Computed properties of CaAg2GeS4 (I-42m)

The starting structure is a calculated one from the Open Quantum Materials Database.

How was it computed?
Structure relaxed by HSE06 in the program VASP. Relaxed separately: r2SCAN (VASP), the machine-learned potential PET-MAD-S 1.6 and PBEsol (VASP).

Computing times, on virtual CPUs of a shared Intel Xeon server
Method | k-points | One run
HSE06 (VASP) | 3×3×3 | 5.5 min on 12 CPUs
PBEsol (VASP) | 8×8×8 | 4 min on 1 CPU
r2SCAN (VASP) | 8×8×8 | 3.6 min on 4 CPUs
MN12-SX (VASP) | 3×3×3 | 13 min on 16 CPUs
PET-MAD-S 1.6 | n/a | under 1 s on 1 CPU
One run is the wall time to compute the 8-atom cell from scratch, at fixed geometry with those k-points, plus any analysis of its bands, orbitals and charges, which differs between methods. Semilocal runs correct the energies, forces and stresses of HSE06 (VASP) for a coarse k-mesh, and a single run's time leaves them out.

A machine-learned potential finds that this structure, once disturbed, distorts and gains at least 13 meV per atom. The formation energy's elemental references include the S8 molecule. The HSE06 k-mesh is coarse, which can put its gap about 0.05 eV off. The density of states is a broadened average over interpolated bands, and can be 20% or more from the value at the Fermi level itself.

Where are the atoms?
The crystal is tetragonal (I-42m). Its primitive cell in extended XYZ format, in Å:
8
Lattice="3.5855 -3.497 3.497 3.5855 3.497 -3.497 -3.5855 3.497 3.497" pbc="T T T"
S 2.293 1.269 1.269
S 4.878 1.269 -1.269
S -1.292 2.228 2.228
S 4.878 -1.269 1.269
Ca 0 0 0
Ge 3.585 0 0
Ag 1.793 0 3.497
Ag 1.793 3.497 0

What is known of its stability?
At 0 K, PET-MAD-S 1.6 finds it unstable, with imaginary vibration at the zone centre (down to 39i cm⁻¹).

What does the calculation predict?
Property | HSE06 | r2SCAN | PET-MAD-S 1.6 | PBEsol
Band gap (eV) | 1.09 | 0.44 | n/a | 0.00
Formation energy (eV/atom) | −0.775 | −0.819 | −0.841 | −0.697
Volume per atom (Å³) | 21.92 | 21.63 | 21.68 | 20.78
Density of states at E_F (states/eV per atom) | n/a | n/a | n/a | 0.02

In HSE06 the conduction edge is mainly Ag s and S s.